Relaxed structures: LaVO4

The amount of W in LaVO4 was varied, by putting it in place of one V atom in cells of 48 and 24 atoms. In each cell the atoms and the lattice relaxed.

LaVO4 (I41/amd), relaxed in HISS:
{"group": "I4_1/amd", "origin": 2, "cell": {"a": 7.436, "c": 6.507}, "sites": [["La", "4b", 0, 0.25, 0.375], ["O", "16h", 0, 0.0746, 0.7101], ["V", "4a", 0, 0.25, 0.875]]}

W substituting for V in LaVO4 (I41/amd), 12.5% W, relaxed in r2SCAN:
{"group": "I-42m", "cell": {"a": 10.576, "c": 13.172}, "sites": [["La", "4c", 0, 0.5, 0], ["La", "4e", 0, 0, 0.2571], ["La", "8i", 0.2451, 0.2451, 0.6284], ["O", "8i", 0.0878, 0.0878, 0.5843], ["O", "8i", 0.0919, 0.0919, 0.0853], ["O", "8i", 0.1586, 0.1586, 0.7958], ["O", "8i", 0.163, 0.163, 0.2931], ["O", "16j", 0.0873, 0.4102, 0.667], ["O", "16j", 0.1612, 0.3373, 0.9608], ["V", "2b", 0, 0, 0.5], ["V", "4d", 0, 0.5, 0.25], ["V", "8i", 0.2491, 0.2491, 0.8773], ["W", "2a", 0, 0, 0]]}

W substituting for V in LaVO4 (I41/amd), 12.5% W, relaxed in PBEsol:
{"group": "I-42m", "cell": {"a": 10.525, "c": 13.058}, "sites": [["La", "4c", 0, 0.5, 0], ["La", "4e", 0, 0, 0.2569], ["La", "8i", 0.2452, 0.2452, 0.6283], ["O", "8i", 0.0881, 0.0881, 0.5849], ["O", "8i", 0.0924, 0.0924, 0.0865], ["O", "8i", 0.1584, 0.1584, 0.7949], ["O", "8i", 0.1626, 0.1626, 0.2922], ["O", "16j", 0.0875, 0.4098, 0.6661], ["O", "16j", 0.161, 0.3377, 0.9617], ["V", "2b", 0, 0, 0.5], ["V", "4d", 0, 0.5, 0.25], ["V", "8i", 0.2491, 0.2491, 0.8773], ["W", "2a", 0, 0, 0]]}

W substituting for V in LaVO4 (I41/amd), 25% W, spin-polarized, relaxed in r2SCAN:
{"group": "P-4m2", "cell": {"a": 7.484, "c": 6.633}, "sites": [["La", "1a", 0, 0, 0], ["La", "1c", 0.5, 0.5, 0.5], ["La", "2g", 0, 0.5, 0.7638], ["O", "4j", 0, 0.182, 0.6747], ["O", "4j", 0, 0.3202, 0.0936], ["O", "4k", 0.1756, 0.5, 0.4279], ["O", "4k", 0.3229, 0.5, 0.8351], ["V", "1b", 0.5, 0.5, 0], ["V", "2g", 0, 0.5, 0.2598], ["W", "1d", 0, 0, 0.5]]}

W substituting for V in LaVO4 (I41/amd), 25% W, spin-polarized, relaxed in PBEsol:
{"group": "P-4m2", "cell": {"a": 7.449, "c": 6.572}, "sites": [["La", "1a", 0, 0, 0], ["La", "1c", 0.5, 0.5, 0.5], ["La", "2g", 0, 0.5, 0.7638], ["O", "4j", 0, 0.1828, 0.6767], ["O", "4j", 0, 0.3197, 0.0928], ["O", "4k", 0.176, 0.5, 0.4291], ["O", "4k", 0.3222, 0.5, 0.8328], ["V", "1b", 0.5, 0.5, 0], ["V", "2g", 0, 0.5, 0.2599], ["W", "1d", 0, 0, 0.5]]}
